AgAuCu2F12 (C2)

AgAuCu2F12 was modelled from AgCuF6 (P312) by replacing 50% of the Ag by Au in an ordered pattern.

Method
Structure relaxed by r2SCAN in the program VASP. Relaxed separately: PBEsol (Quantum ESPRESSO) and the machine-learned potential SevenNet-l3i5.

Computing times, on virtual CPUs of a shared Intel Xeon server
Method | k-points | One run
r2SCAN (VASP) | 6×6×6 | not given
PBEsol (Quantum ESPRESSO) | 6×6×6 | 10 min on 16 CPUs
HSE06 (VASP) | 3×3×3 | not given
SevenNet-l3i5 | n/a | 1.1 s on 1 CPU
One run is the wall time to compute the 16-atom cell from scratch, at fixed geometry with those k-points, plus any analysis of its bands, orbitals and charges, which differs between methods.

r2SCAN often misses the gap of magnetic compounds like this one. The spins were started parallel, and another order may lie lower.

Structure
Monoclinic, C2 (No. 5), with a = 10.557 Å, b = 8.439 Å, c = 4.855 Å, β = 117.2°
F 4c (0.3715, 0.330, 0.030), 4c (0.1324, 0.323, 0.478), 4c (0.3693, 0.165, 0.552), 4c (0.3697, 0.666, 0.050), 4c (0.3676, 0.010, 0.027), 4c (0.1277, 0.007, 0.462)
Cu 4c (0.2486, 0.667, 0.247)
Au 2a (0, 0.001, 0)
Ag 2b (0, 0.498, 1/2)

Cu has 6 F at 1.88 to 1.96 Å; Ag has 6 F at 2.07 Å; Au has 6 F at 2.02 to 2.05 Å.

Properties
Method | Formation energy (eV/atom) | Volume per atom (Å³) | Bulk modulus (GPa)
r2SCAN | −1.380 | 12.02 | n/a
PBEsol | −1.176 | 12.34 | n/a
SevenNet-l3i5 | −1.222 | 12.95 | 46

It has no band gap in r2SCAN.

Stability
At 0 K, SevenNet-l3i5 finds no imaginary vibration in a supercell of 32 atoms. Its r2SCAN energy of mixing from AgCuF6 and AuCuF6 in the P312 structure is −47 meV/atom.